Crystal record: BaMgO2 (P4/nmm)

The starting structure is a calculated one from the Alexandria database (agm005788220).

Method
The geometry is from HSE06 (our DFT code, 420 eV cutoff) under symmetry constraints. Values from r2SCAN (our DFT code), the machine-learned potential MACE-MPA-0 and r2SCAN+D4 (our DFT code) follow a separate relaxation.

Computing times, on virtual CPUs of a shared AMD EPYC server
Method | k-points | One run
HSE06 (our DFT code) | 6×6×3 | 46 s on 2 CPUs
HSE06 (VASP) | 4×4×2 | not given
r2SCAN (our DFT code) | 6×6×3 | 24 s on 1 CPU
r2SCAN+D4 (our DFT code) | 6×6×3 | 32 s on 1 CPU
OFR2 (VASP) | 6×6×3 | not given
HISS (our DFT code) | 4×4×2 | 42 s on 1 CPU
MACE-MPA-0 | n/a | under 1 s on 1 CPU
One run is the wall time to compute the 8-atom cell from scratch, at fixed geometry with those k-points, plus any analysis of its bands, orbitals and charges, which differs between methods. Semilocal runs correct the energies, forces and stresses of HSE06 (VASP) and HISS (our DFT code) for a coarse k-mesh, and a single run's time leaves them out.

Properties
Property | Method and value
Band gap (eV) | HSE06 gives 4.17, r2SCAN gives 3.19, r2SCAN+D4 gives 3.19
Formation energy (eV/atom) | HSE06 gives −2.641, r2SCAN gives −2.831, MACE-MPA-0 gives −2.688
Volume per atom (Å³) | HSE06 gives 15.03, r2SCAN gives 15.09, MACE-MPA-0 gives 15.79, r2SCAN+D4 gives 14.99
Harmonic-mean electron mass (m_e) | r2SCAN gives 0.520, r2SCAN+D4 gives 0.518
Highest TO phonon at Γ (cm⁻¹) | MACE-MPA-0 gives 501

In HSE06 the gap is indirect; the conduction edge is mainly Ba d.

Stability
At 0 K, PBEsol in our DFT code finds it unstable against strain.

Structure
The crystal is tetragonal (P4/nmm). Its primitive cell in POSCAR format:
BaMgO2
1.0
3.9283 0 0
0 3.9283 0
0 0 7.7922
O Mg Ba
4 2 2
Direct
0 0 0
0.5 0.5 0
0.5 0 0.6603
0 0.5 0.3397
0.5 0 0.9207
0 0.5 0.0793
0.5 0 0.323
0 0.5 0.677